Relaxed structures: ScAl3

Hydrostatic pressure was applied to ScAl3. The atoms and the lattice relaxed at each pressure.

ScAl3 (Pm-3m), relaxed in PBE (VASP):
{"group": "Pm-3m", "cell": {"a": 4.106}, "sites": [["Al", "3c", 0, 0.5, 0.5], ["Sc", "1a", 0, 0, 0]]}

ScAl3 (Pm-3m), at 4 GPa, relaxed in PBE (VASP):
{"group": "Pm-3m", "cell": {"a": 4.049}, "sites": [["Al", "3c", 0, 0.5, 0.5], ["Sc", "1a", 0, 0, 0]]}

ScAl3 (Pm-3m), at 4 GPa, relaxed in PBEsol (GPAW):
{"group": "Pm-3m", "cell": {"a": 4.021}, "sites": [["Al", "3c", 0, 0.5, 0.5], ["Sc", "1a", 0, 0, 0]]}

ScAl3 (Pm-3m), at 4 GPa, relaxed in r2SCAN (GPAW):
{"group": "Pm-3m", "cell": {"a": 4.035}, "sites": [["Al", "3c", 0, 0.5, 0.5], ["Sc", "1a", 0, 0, 0]]}

ScAl3 (Pm-3m), at 8 GPa, relaxed in PBE (VASP):
{"group": "Pm-3m", "cell": {"a": 4.0}, "sites": [["Al", "3c", 0, 0.5, 0.5], ["Sc", "1a", 0, 0, 0]]}

ScAl3 (Pm-3m), at 8 GPa, relaxed in PBEsol (GPAW):
{"group": "Pm-3m", "cell": {"a": 3.975}, "sites": [["Al", "3c", 0, 0.5, 0.5], ["Sc", "1a", 0, 0, 0]]}

ScAl3 (Pm-3m), at 8 GPa, relaxed in r2SCAN (GPAW):
{"group": "Pm-3m", "cell": {"a": 3.989}, "sites": [["Al", "3c", 0, 0.5, 0.5], ["Sc", "1a", 0, 0, 0]]}

ScAl3 (Pm-3m), at 12 GPa, relaxed in PBE (VASP):
{"group": "Pm-3m", "cell": {"a": 3.958}, "sites": [["Al", "3c", 0, 0.5, 0.5], ["Sc", "1a", 0, 0, 0]]}

ScAl3 (Pm-3m), at 12 GPa, relaxed in PBEsol (GPAW):
{"group": "Pm-3m", "cell": {"a": 3.934}, "sites": [["Al", "3c", 0, 0.5, 0.5], ["Sc", "1a", 0, 0, 0]]}

ScAl3 (Pm-3m), at 12 GPa, relaxed in r2SCAN (GPAW):
{"group": "Pm-3m", "cell": {"a": 3.949}, "sites": [["Al", "3c", 0, 0.5, 0.5], ["Sc", "1a", 0, 0, 0]]}
